Mg2HgCdSe4 (P3m1)

This crystal was built from Mg2HgZnTe4 (P3m1; itself made from ZnTe by substitution) by replacing Zn by Cd, then replacing Te by Se.

HSE06: hybrid DFT (VASP), gave the structure
r2SCAN: meta-GGA DFT (VASP), relaxed for itself
MACE-MPA-0: machine-learned potential, relaxed for itself

Computing times, on virtual CPUs of a shared AMD EPYC server
Method | k-points | One run
HSE06 (VASP) | 3×3×1 | not given
r2SCAN (VASP) | 7×7×2 | not given
rSCAN (GPAW) | 7×7×2 | 2.8 min on 4 CPUs
TASK (GPAW) | 7×7×2 | 2 min on 2 CPUs
DD-PBE0 (VASP) | 4×4×1 | not given
MACE-MPA-0 | n/a | under 1 s on 1 CPU
One run is the wall time to compute the 8-atom cell from scratch, at fixed geometry with those k-points, plus any analysis of its bands, orbitals and charges, which differs between methods. One run of DD-PBE0 (VASP) leaves out the run for its permittivity. Semilocal runs correct the energies, forces and stresses of HSE06 (VASP) for a coarse k-mesh, and a single run's time leaves them out.

Spin-orbit coupling is left out of the properties listed below, though the crystal holds Hg. The HSE06 k-mesh is coarse, which can put its gap about 0.1 eV off.

Property | HSE06 | r2SCAN | MACE-MPA-0
Band gap (eV) | 1.53 | 1.02 | n/a
Formation energy (eV/atom) | −0.969 | −0.975 | −0.838
Volume per atom (Å³) | 27.77 | 27.73 | 28.91
Bulk modulus (GPa) | 50 | 50 | 42
Harmonic-mean electron mass (m_e) | n/a | 0.119 | n/a
Harmonic-mean hole mass (m_e) | n/a | 0.32 | n/a

In HSE06 the gap is direct; the valence edge is mainly Se p; the conduction edge is mainly Hg s and Se s. All-electron LDA (VWN) in the program FLEUR disagrees on the band gap, giving 0.42 eV. WC in the program Quantum ESPRESSO disagrees on the band gap, giving 0.48 eV.

At 0 K, PBEsol in the program VASP finds a vibration that is very soft or unstable, though PBEsol in the program GPAW finds no imaginary vibration at the zone centre.

Trigonal, P3m1 (No. 156), with a = 4.294 Å, c = 13.913 Å
Mg 1a (0, 0, 0.9981), 1a (0, 0, 0.4969)
Cd 1b (1/3, 2/3, 0.2506)
Se 1a (0, 0, 0.1837), 1b (1/3, 2/3, 0.4420), 1a (0, 0, 0.6829), 1b (1/3, 2/3, 0.9439)
Hg 1b (1/3, 2/3, 0.7520)